Relaxed structures: Cd3CTe

In Cd3CTe, every Te atom was replaced by S or Se. Each began in the structure of Cd3CTe, and the atoms and the lattice relaxed within its symmetry.

Cd3CSe (Pmmm), held on the lattice of Cd3CTe, relaxed in PBE (VASP) (doubtful):
{"group": "Pmmm", "cell": {"a": 3.836, "b": 4.362, "c": 7.082}, "sites": [["C", "1a", 0, 0, 0], ["Cd", "1e", 0, 0.5, 0], ["Cd", "2s", 0.5, 0, 0.2367], ["Se", "1h", 0.5, 0.5, 0.5]]}
